Crystal record: Ca3In3Sn2 (Cmcm)

The starting structure is a calculated one from the Alexandria database (agm003330712).

Method
r2SCAN: meta-GGA DFT (our DFT code), gave the structure
HSE06: hybrid DFT (our DFT code), at the r2SCAN geometry
PBEsol: plane-wave DFT (our DFT code), relaxed for itself

Computing times, on virtual CPUs of a shared Intel Xeon server
Method | k-points | One run
r2SCAN (our DFT code) | 7×7×2 | 2.2 min on 6 CPUs
r2SCAN (VASP) | 7×7×2 | not given
PBEsol (our DFT code) | 7×7×2 | 3.4 min on 2 CPUs
r2SCAN+D3(BJ) (our DFT code) | 7×7×2 | 4.2 min on 2 CPUs
HSE06 (our DFT code) | 7×7×2 | 3.8 min on 12 CPUs
HISS (our DFT code) | 7×7×2 | 3.5 min on 12 CPUs
One run is the wall time to compute the 16-atom cell from scratch, at fixed geometry with those k-points, plus any analysis of its bands, orbitals and charges, which differs between methods.

HSE06 tends to make a metal's bands too wide and its moments too large, so a GGA is often nearer to measurement. The density of states is a broadened average over interpolated bands, and can be 20% or more from the value at the Fermi level itself.

Structure
The crystal is orthorhombic (Cmcm). Its primitive cell in fractional coordinates:
a, b, c = 6.314, 6.314, 16.579 Å; α, β, γ = 90°, 90°, 136.25°
Ca 0.8363 0.1637 0.25
Ca 0.1637 0.8363 0.75
Ca 0.5607 0.4393 0.1142
Ca 0.4393 0.5607 0.8858
Ca 0.4393 0.5607 0.6142
Ca 0.5607 0.4393 0.3858
In 0.1082 0.8918 0.25
In 0.8918 0.1082 0.75
In 0.8766 0.1234 0.0318
In 0.1234 0.8766 0.9682
In 0.1234 0.8766 0.5318
In 0.8766 0.1234 0.4682
Sn 0.7267 0.2733 0.6156
Sn 0.2733 0.7267 0.3844
Sn 0.2733 0.7267 0.1156
Sn 0.7267 0.2733 0.8844

Stability
At 0 K, PBEsol finds no imaginary vibration at the zone centre.

Properties
Property | r2SCAN | HSE06 | PBEsol
Formation energy (eV/atom) | −0.535 | n/a | −0.491
Volume per atom (Å³) | 28.56 | n/a | 27.65
Bulk modulus (GPa) | n/a | n/a | 42
Density of states within 0.4 eV of E_F (states/eV per atom) | 0.47 | 0.41 | 0.51
Shear modulus (GPa) | n/a | n/a | 18

It has no band gap in r2SCAN. It has none in HSE06 or HISS either.